Relaxed structures: RuPt4

One point defect at a time was put into RuPt4: Pt-on-Ru antisite; Pt vacancy (next to 8 Pt and 4 Ru). The perfect cell has 25 atoms. Its lattice was held, and the atoms relaxed.

A neutral Pt-on-Ru antisite in RuPt4 (I4/mmm), 25-atom cell, relaxed in PBE (Quantum ESPRESSO):
{"group": "I4/m", "cell": {"a": 6.184, "c": 19.862}, "sites": [["Pt", "2a", 0, 0, 0], ["Pt", "4e", 0, 0, 0.1977], ["Pt", "4e", 0, 0, 0.4047], ["Pt", "16i", 0.1002, 0.6976, 0.0956], ["Pt", "16i", 0.1005, 0.7006, 0.3012], ["Ru", "8h", 0.093, 0.7044, 0.5]]}

A neutral Pt vacancy (next to 8 Pt and 4 Ru) in RuPt4 (I4/mmm), 25-atom cell, relaxed in PBE (Quantum ESPRESSO):
{"group": "I4", "cell": {"a": 6.184, "c": 19.862}, "sites": [["Pt", "2a", 0, 0, 0.1938], ["Pt", "2a", 0, 0, 0.4022], ["Pt", "2a", 0, 0, 0.8002], ["Pt", "8c", 0.0981, 0.7, 0.694], ["Pt", "8c", 0.0984, 0.7034, 0.904], ["Pt", "8c", 0.1034, 0.7004, 0.2987], ["Pt", "8c", 0.1067, 0.6941, 0.5049], ["Ru", "2a", 0, 0, 0.5976], ["Ru", "8c", 0.1005, 0.7026, 0.0986]]}
